Relaxed structures: Hf2Se3Te

One point defect at a time was put into Hf2Se3Te: Se vacancy (site 3 of 3); O interstitial. The perfect cell has 24 atoms. Its lattice was held, and the atoms relaxed.

Hf2Se3Te (P2/m), relaxed in r2SCAN+D3(BJ):
{"group": "P2/m", "cell": {"a": 6.579, "b": 3.795, "c": 12.881, "beta": 90.12}, "sites": [["Hf", "1a", 0, 0, 0], ["Hf", "1c", 0, 0, 0.5], ["Hf", "1e", 0.5, 0.5, 0], ["Hf", "1h", 0.5, 0.5, 0.5], ["Se", "2m", 0.3318, 0, 0.8821], ["Se", "2m", 0.3333, 0, 0.3807], ["Se", "2n", 0.1677, 0.5, 0.6196], ["Te", "2n", 0.1669, 0.5, 0.1428]]}

Hf2Se3Te (P2/m), relaxed in rVV10:
{"group": "P2/m", "cell": {"a": 6.638, "b": 3.839, "c": 12.866, "beta": 90.09}, "sites": [["Hf", "1a", 0, 0, 0], ["Hf", "1c", 0, 0, 0.5], ["Hf", "1e", 0.5, 0.5, 0], ["Hf", "1h", 0.5, 0.5, 0.5], ["Se", "2m", 0.3324, 0, 0.8792], ["Se", "2m", 0.3337, 0, 0.378], ["Se", "2n", 0.1676, 0.5, 0.6223], ["Te", "2n", 0.1662, 0.5, 0.1455]]}

Hf2Se3Te (P2/m), relaxed in r2SCAN+D3(BJ)-ATM:
{"group": "P2/m", "cell": {"a": 6.589, "b": 3.801, "c": 12.973, "beta": 90.13}, "sites": [["Hf", "1a", 0, 0, 0], ["Hf", "1c", 0, 0, 0.5], ["Hf", "1e", 0.5, 0.5, 0], ["Hf", "1h", 0.5, 0.5, 0.5], ["Se", "2m", 0.3317, 0, 0.8832], ["Se", "2m", 0.3332, 0, 0.3816], ["Se", "2n", 0.1677, 0.5, 0.6186], ["Te", "2n", 0.167, 0.5, 0.1419]]}

A neutral Se vacancy (site 3 of 3) in Hf2Se3Te (P2/m), 24-atom cell, spin-polarized, relaxed in r2SCAN+D3(BJ):
23
Lattice="-6.5792 -3.7953 -0.0069 6.5792 -3.7953 0.0069 0.0133 -3.7953 12.8806" pbc="T T T"
Se -4.351 -3.795 1.5
Se 2.242 -3.795 1.519
Te -1.038 -5.696 1.828
Te -1.038 -1.895 1.828
Se -2.241 -7.591 4.842
Se -5.523 -5.669 4.946
Se -2.263 -3.795 4.937
Se 1.056 -5.717 4.953
Hf -0.126 -7.591 6.424
Hf -3.305 -5.75 6.407
Hf 3.274 -5.636 6.413
Hf -0.05 -3.795 6.472
Se -1.17 -5.705 8.003
Se 5.409 -5.681 8.01
Se 2.164 -3.795 7.992
Te 1.171 -9.476 11.021
Te 1.171 -5.705 11.021
Se -2.115 -7.591 11.358
Se 4.454 -7.591 11.359
Hf -6.5 -7.591 12.846
Hf -3.224 -9.494 12.872
Hf 0.053 -7.591 12.879
Hf -3.224 -5.687 12.872

A neutral Se vacancy (site 3 of 3) in Hf2Se3Te (P2/m), 24-atom cell, spin-polarized, relaxed in rVV10:
23
Lattice="-6.6384 -3.8394 -0.005 6.6384 -3.8394 0.005 0.0098 -3.8394 12.8656" pbc="T T T"
Hf -3.271 -5.766 -0.003
Hf 0.035 -3.839 0
Hf -3.271 -1.913 -0.003
Se -4.394 -3.839 1.54
Se 2.259 -3.839 1.559
Te -1.046 -5.762 1.86
Te -1.046 -1.917 1.86
Se -2.262 -7.679 4.804
Se 1.066 -5.785 4.913
Se -5.573 -5.733 4.908
Se -2.288 -3.839 4.9
Hf -0.122 -7.679 6.418
Hf -3.333 -5.816 6.399
Hf 3.305 -5.702 6.404
Hf -0.047 -3.839 6.467
Se -1.179 -5.772 8.029
Se 5.459 -5.746 8.034
Se 2.189 -3.839 8.013
Te 1.177 -9.583 10.973
Te 1.177 -5.775 10.973
Se -2.145 -7.679 11.315
Se 4.483 -7.679 11.314
Hf -6.563 -7.679 12.829

A neutral Se vacancy (site 3 of 3) in Hf2Se3Te (P2/m), 24-atom cell, spin-polarized, relaxed in r2SCAN+D3(BJ)-ATM:
23
Lattice="-6.5889 -3.8006 -0.0075 6.5889 -3.8006 0.0075 0.0146 -3.8006 12.9726" pbc="T T T"
Hf 0.045 -3.801 0
Se -4.354 -3.801 1.5
Se 2.246 -3.801 1.518
Te -1.039 -5.704 1.831
Te -1.039 -1.898 1.831
Se -2.246 -7.601 4.885
Se -5.534 -5.679 4.988
Se 1.055 -5.723 4.995
Se -2.266 -3.801 4.979
Hf -3.313 -5.756 6.448
Hf -0.126 -7.601 6.464
Hf 3.276 -5.646 6.456
Hf -0.051 -3.801 6.516
Se -1.173 -5.714 8.044
Se 2.165 -3.801 8.034
Se 5.415 -5.687 8.052
Te 1.175 -9.491 11.116
Te 1.175 -5.712 11.116
Se -2.115 -7.601 11.454
Se 4.466 -7.601 11.457
Hf -6.508 -7.601 12.942
Hf -3.225 -9.506 12.965
Hf -3.225 -5.696 12.965

A neutral O interstitial in Hf2Se3Te (P2/m), 24-atom cell, relaxed in r2SCAN+D3(BJ):
25
Lattice="-6.5792 -3.7953 -0.0069 6.5792 -3.7953 0.0069 0.0133 -3.7953 12.8806" pbc="T T T"
Hf -3.243 -5.587 0.074
Hf 0.002 -7.58 0.242
Se 2.217 -3.709 1.526
Se -4.282 -3.766 1.655
Te -1.155 -1.969 1.803
Te -1.108 -5.573 1.955
Se 1.033 -5.85 4.927
Se -2.295 -3.927 4.93
Se 4.303 -3.945 4.856
Se 1.02 -2.033 4.9
Hf -0.112 -7.732 6.416
Hf -3.354 -5.857 6.402
Hf 3.244 -5.776 6.431
Hf -0.081 -3.937 6.436
Se 2.105 -7.751 8.001
Se -1.183 -5.838 7.974
Se 5.396 -5.831 7.979
Se 2.118 -3.933 7.96
Te 1.441 -8.966 10.413
Te 1.132 -5.451 11.137
Se -2.132 -7.531 11.372
Se 4.566 -7.452 11.464
O 1.004 -9.626 12.503
Hf 3.151 -9.431 12.786
Hf 0.144 -7.69 12.758

A neutral O interstitial in Hf2Se3Te (P2/m), 24-atom cell, relaxed in rVV10:
25
Lattice="-6.6384 -3.8394 -0.005 6.6384 -3.8394 0.005 0.0098 -3.8394 12.8656" pbc="T T T"
Hf -3.285 -5.666 0.082
Hf -0.019 -7.696 0.237
Se 2.234 -3.763 1.578
Se -4.328 -3.839 1.704
Te -1.169 -2.009 1.845
Te -1.128 -5.664 1.994
Se -5.602 -5.88 4.842
Se 4.349 -3.97 4.795
Se 1.048 -5.898 4.873
Se -2.309 -3.956 4.884
Hf -0.103 -7.801 6.391
Hf -3.376 -5.906 6.38
Hf 3.291 -5.809 6.397
Hf -0.073 -3.965 6.424
Se 2.139 -7.815 7.991
Se -1.183 -5.89 7.99
Se 5.45 -5.878 7.991
Se 2.15 -3.963 7.975
Te 1.447 -9.075 10.386
Te 1.131 -5.534 11.091
Se -2.165 -7.631 11.339
Se 4.59 -7.557 11.418
O 0.993 -9.762 12.535
Hf 3.161 -9.561 12.792
Hf 0.131 -7.798 12.762

A neutral O interstitial in Hf2Se3Te (P2/m), 24-atom cell, relaxed in r2SCAN+D3(BJ)-ATM:
25
Lattice="-6.5889 -3.8006 -0.0075 6.5889 -3.8006 0.0075 0.0146 -3.8006 12.9726" pbc="T T T"
Hf -3.245 -5.587 0.072
Hf 0.008 -7.578 0.242
Se 2.224 -3.707 1.519
Se -4.285 -3.76 1.65
Te -1.153 -1.962 1.8
Te -1.104 -5.571 1.955
Se 4.306 -3.961 4.909
Se 1.031 -5.868 4.978
Se -2.302 -3.942 4.979
Se 1.018 -2.045 4.951
Hf -0.116 -7.752 6.466
Hf -3.362 -5.874 6.452
Hf 3.244 -5.795 6.483
Hf -0.084 -3.951 6.483
Se -1.188 -5.856 8.021
Se 5.401 -5.849 8.028
Se 2.116 -3.948 8.009
Se 2.103 -7.773 8.052
Te 1.447 -8.974 10.489
Te 1.139 -5.45 11.229
Se -2.129 -7.534 11.464
Se 4.578 -7.454 11.559
O 1.012 -9.629 12.584
Hf 0.15 -7.693 12.845
Hf 3.16 -9.435 12.872
